Relaxed structures: Au2Cu2Sn

In Au2Cu2Sn, one Sn atom in 6 was replaced by Al, Sb or Pb. All runs used one cell of 30 atoms, in which the atoms and the lattice relaxed.

Au2Cu2Sn (P4/mbm), relaxed in PBEsol:
{"group": "P4/mbm", "cell": {"a": 6.95, "c": 3.323}, "sites": [["Au", "4h", 0.1589, 0.3411, 0.5], ["Cu", "4g", 0.1337, 0.6337, 0], ["Sn", "2a", 0, 0, 0]]}

Au2Cu2Sn (P4/mbm), relaxed in HSE06:
{"group": "P4/mbm", "cell": {"a": 7.081, "c": 3.32}, "sites": [["Au", "4h", 0.1579, 0.3421, 0.5], ["Cu", "4g", 0.1344, 0.6344, 0], ["Sn", "2a", 0, 0, 0]]}

Al substituting for Sn in Au2Cu2Sn (P4/mbm), 1 in 6, relaxed in r2SCAN:
{"group": "P4/m", "cell": {"a": 6.903, "c": 10.183}, "sites": [["Al", "1a", 0, 0, 0], ["Au", "4k", 0.1568, 0.3377, 0.5], ["Au", "8l", 0.1519, 0.3303, 0.1632], ["Cu", "4j", 0.1342, 0.6351, 0], ["Cu", "8l", 0.1358, 0.6289, 0.3323], ["Sn", "1c", 0.5, 0.5, 0], ["Sn", "2g", 0, 0, 0.3286], ["Sn", "2h", 0.5, 0.5, 0.3299]]}

Al substituting for Sn in Au2Cu2Sn (P4/mbm), 1 in 6, relaxed in PBEsol:
{"group": "P4/m", "cell": {"a": 6.866, "c": 10.08}, "sites": [["Al", "1a", 0, 0, 0], ["Au", "4k", 0.1579, 0.3372, 0.5], ["Au", "8l", 0.1539, 0.331, 0.1635], ["Cu", "4j", 0.1331, 0.6349, 0], ["Cu", "8l", 0.1349, 0.629, 0.3322], ["Sn", "1c", 0.5, 0.5, 0], ["Sn", "2g", 0, 0, 0.3297], ["Sn", "2h", 0.5, 0.5, 0.331]]}

Al substituting for Sn in Au2Cu2Sn (P4/mbm), 1 in 6, relaxed in HSE06:
{"group": "P4/m", "cell": {"a": 7.026, "c": 9.969}, "sites": [["Al", "1a", 0, 0, 0], ["Au", "4k", 0.156, 0.3369, 0.5], ["Au", "8l", 0.1506, 0.3283, 0.1631], ["Cu", "4j", 0.1364, 0.6315, 0], ["Cu", "8l", 0.1369, 0.6279, 0.3321], ["Sn", "1c", 0.5, 0.5, 0], ["Sn", "2g", 0, 0, 0.3294], ["Sn", "2h", 0.5, 0.5, 0.33]]}

Sb substituting for Sn in Au2Cu2Sn (P4/mbm), 1 in 6, relaxed in r2SCAN:
{"group": "P4/m", "cell": {"a": 6.909, "c": 10.353}, "sites": [["Au", "4k", 0.1568, 0.3411, 0.5], ["Au", "8l", 0.1607, 0.347, 0.1678], ["Cu", "4j", 0.1327, 0.6362, 0], ["Cu", "8l", 0.1338, 0.6353, 0.3342], ["Sb", "1a", 0, 0, 0], ["Sn", "1c", 0.5, 0.5, 0], ["Sn", "2g", 0, 0, 0.3316], ["Sn", "2h", 0.5, 0.5, 0.336]]}

Sb substituting for Sn in Au2Cu2Sn (P4/mbm), 1 in 6, relaxed in PBEsol:
{"group": "P4/m", "cell": {"a": 6.884, "c": 10.186}, "sites": [["Au", "4k", 0.1579, 0.3402, 0.5], ["Au", "8l", 0.1605, 0.3441, 0.1675], ["Cu", "4j", 0.1329, 0.6345, 0], ["Cu", "8l", 0.1335, 0.6342, 0.3339], ["Sb", "1a", 0, 0, 0], ["Sn", "1c", 0.5, 0.5, 0], ["Sn", "2g", 0, 0, 0.3325], ["Sn", "2h", 0.5, 0.5, 0.3354]]}

Sb substituting for Sn in Au2Cu2Sn (P4/mbm), 1 in 6, relaxed in HSE06:
{"group": "P4/m", "cell": {"a": 7.064, "c": 10.033}, "sites": [["Au", "4k", 0.1581, 0.342, 0.5], ["Au", "8l", 0.1608, 0.3472, 0.1676], ["Cu", "4j", 0.1327, 0.637, 0], ["Cu", "8l", 0.1334, 0.636, 0.3342], ["Sb", "1a", 0, 0, 0], ["Sn", "1c", 0.5, 0.5, 0], ["Sn", "2g", 0, 0, 0.3315], ["Sn", "2h", 0.5, 0.5, 0.335]]}

Pb substituting for Sn in Au2Cu2Sn (P4/mbm), 1 in 6, relaxed in r2SCAN:
{"group": "P4/m", "cell": {"a": 7.039, "c": 10.022}, "sites": [["Au", "4k", 0.1584, 0.3443, 0.5], ["Au", "8l", 0.16, 0.3441, 0.1684], ["Cu", "4j", 0.1361, 0.6288, 0], ["Cu", "8l", 0.1333, 0.6363, 0.3336], ["Pb", "1a", 0, 0, 0], ["Sn", "1c", 0.5, 0.5, 0], ["Sn", "2g", 0, 0, 0.3365], ["Sn", "2h", 0.5, 0.5, 0.3349]]}

Pb substituting for Sn in Au2Cu2Sn (P4/mbm), 1 in 6, relaxed in PBEsol:
{"group": "P4/m", "cell": {"a": 6.997, "c": 9.907}, "sites": [["Au", "4k", 0.1596, 0.3426, 0.5], ["Au", "8l", 0.1612, 0.3431, 0.1682], ["Cu", "4j", 0.1349, 0.6292, 0], ["Cu", "8l", 0.1326, 0.6353, 0.3338], ["Pb", "1a", 0, 0, 0], ["Sn", "1c", 0.5, 0.5, 0], ["Sn", "2g", 0, 0, 0.3353], ["Sn", "2h", 0.5, 0.5, 0.3344]]}

Pb substituting for Sn in Au2Cu2Sn (P4/mbm), 1 in 6, relaxed in HSE06:
{"group": "P4/m", "cell": {"a": 7.122, "c": 9.923}, "sites": [["Au", "4k", 0.1594, 0.3444, 0.5], ["Au", "8l", 0.1605, 0.344, 0.1684], ["Cu", "4j", 0.1355, 0.6296, 0], ["Cu", "8l", 0.1328, 0.6364, 0.3338], ["Pb", "1a", 0, 0, 0], ["Sn", "1c", 0.5, 0.5, 0], ["Sn", "2g", 0, 0, 0.3363], ["Sn", "2h", 0.5, 0.5, 0.3343]]}
